Relaxed structures: NbTi3O8

In NbTi3O8, every Ti atom was replaced by V, Mo, Hf or W. Each began in the structure of NbTi3O8, and the atoms and the lattice relaxed within its symmetry.

NbTi3O8 (C222), relaxed in PBEsol (VASP):
{"group": "C222", "cell": {"a": 5.426, "b": 9.556, "c": 5.428}, "sites": [["Nb", "2c", 0, 0.5, 0.5], ["O", "4g", 0, 0.209, 0], ["O", "4h", 0, 0.2903, 0.5], ["O", "8l", 0.2488, 0.0415, 0.2485], ["Ti", "2a", 0, 0, 0], ["Ti", "4k", 0.25, 0.25, 0.2422]]}

NbV3O8 (C222), spin-polarized, unstable to distortion according to a learned potential, relaxed in PBEsol (VASP):
{"group": "C222", "cell": {"a": 5.357, "b": 9.435, "c": 5.359}, "sites": [["Nb", "2c", 0, 0.5, 0.5], ["O", "4g", 0, 0.2069, 0], ["O", "4h", 0, 0.2879, 0.5], ["O", "8l", 0.2478, 0.0422, 0.2457], ["V", "2a", 0, 0, 0], ["V", "4k", 0.25, 0.25, 0.2413]]}

NbW3O8 (C222), unstable to distortion according to a learned potential, relaxed in PBEsol (VASP):
{"group": "C222", "cell": {"a": 5.614, "b": 8.297, "c": 5.615}, "sites": [["Nb", "2c", 0, 0.5, 0.5], ["O", "4g", 0, 0.2528, 0], ["O", "4h", 0, 0.2431, 0.5], ["O", "8l", 0.2481, 0.0032, 0.7526], ["W", "2a", 0, 0, 0], ["W", "4k", 0.25, 0.25, 0.2514]]}
